Computed properties of Mn2Fe3Ni5 (P2/m)

The starting structure is that of NiFe (P4/mmm), with 2/5 of the Fe replaced by Mn in one ordered arrangement.

VASP relaxed the cell in PBE, with PBE PAW potentials (Mn_pv, Fe, Ni), a 500 eV cutoff, Gaussian smearing of 0.1 eV. A copy was also relaxed with the machine-learned potential MACE-MPA-0.

Computing times, on virtual CPUs of a shared server
Method | k-points | One run
PBE (VASP) | 6×13×5 | 2.8 min on 12 CPUs
MACE-MPA-0 | n/a | under 1 s on 1 CPU
One run is the wall time to compute the 10-atom cell from scratch, at fixed geometry with those k-points, plus any analysis of its bands, orbitals and charges, which differs between methods.

The density of states is a broadened average over interpolated bands, and can be 20% or more from the value at the Fermi level itself. The formation energy's elemental references include antiferromagnetic fcc Mn. The spins were started parallel, and another order may lie lower.

The crystal is monoclinic (P2/m). Its primitive cell in fractional coordinates:
a, b, c = 6.24, 2.598, 7.436 Å; α, β, γ = 90°, 103.67°, 90°
Mn 0.7062 0 0.103
Mn 0.2938 0 0.897
Fe 0.8889 0 0.697
Fe 0.5 0 0.5
Fe 0.1111 0 0.303
Ni 0.5967 0.5 0.8003
Ni 0.1958 0.5 0.5986
Ni 0.8042 0.5 0.4014
Ni 0.4033 0.5 0.1997
Ni 0 0.5 0

Formation energy (eV/atom): PBE gives −0.026, MACE-MPA-0 gives −0.040
Spin moment per atom (μB): PBE gives 1.81
Volume per atom (Å³): PBE gives 11.71, MACE-MPA-0 gives 11.58
Bulk modulus (GPa): MACE-MPA-0 gives 153
Density of states at E_F (states/eV per atom): PBE gives 0.75

It has no band gap in PBE, and the states at the Fermi level are mainly Ni d, Fe d and Mn d.

At 0 K, MACE-MPA-0 finds no imaginary vibration in a supercell of 80 atoms.